Trigonal Ni2AgAl4 from first principles

This crystal was derived from Ni2CuSn4 (R-3m) by replacing Sn by Al, then replacing Cu by Ag.

How was it computed?
We optimised the atoms and lattice with plane-wave r2SCAN in our DFT code, keeping the symmetry. For comparison we relaxed it with PBEsol (our DFT code) and the machine-learned potential MACE-MPA-0.

Computing times, on virtual CPUs of a shared AMD EPYC server
Method | k-points | One run
r2SCAN (our DFT code) | 10×10×10 | 67 s on 1 CPU
r2SCAN (VASP) | 10×10×10 | not given
PBEsol (our DFT code) | 10×10×10 | 36 s on 1 CPU
r2SCAN+rVV10 (our DFT code) | 10×10×10 | 92 s on 2 CPUs
HSE06 (our DFT code) | 8×8×8 | 41 s on 6 CPUs
MACE-MPA-0 | n/a | under 1 s on 1 CPU
One run is the wall time to compute the 7-atom cell from scratch, at fixed geometry with those k-points, plus any analysis of its bands, orbitals and charges, which differs between methods.

The properties listed below are for a state with no moment on Ni. The density of states is a broadened average over interpolated bands, and can be 20% or more from the value at the Fermi level itself.

Where are the atoms?
The crystal is trigonal (R-3m). Its primitive cell in fractional coordinates:
a, b, c = 3.87, 3.87, 8.9 Å; α, β, γ = 90°, 102.56°, 120°
Ni 0.2019 0.101 0.3029
Ni 0.7981 0.899 0.6971
Ag 0 0 0
Al 0.3926 0.1963 0.5888
Al 0.6074 0.8037 0.4112
Al 0.8013 0.4007 0.202
Al 0.1987 0.5993 0.798

What does the calculation predict?
Property | Method and value
Formation energy (eV/atom) | r2SCAN gives −0.250, PBEsol gives −0.264, MACE-MPA-0 gives −0.293
Volume per atom (Å³) | r2SCAN gives 15.96, PBEsol gives 15.67, MACE-MPA-0 gives 16.37
Bulk modulus (GPa) | PBEsol gives 102, MACE-MPA-0 gives 81
Density of states at E_F (states/eV per atom) | r2SCAN gives 0.40, PBEsol gives 0.44
Shear modulus (GPa) | PBEsol gives 25, MACE-MPA-0 gives 33
Debye temperature from elasticity (K) | PBEsol gives 300, MACE-MPA-0 gives 345

It has no band gap in r2SCAN. It has none in HSE06 either. The force field EAM disagrees on the volume per atom, giving 17.79 Å³.

What is known of its stability?
At 0 K, PBEsol finds no imaginary vibration at the zone centre.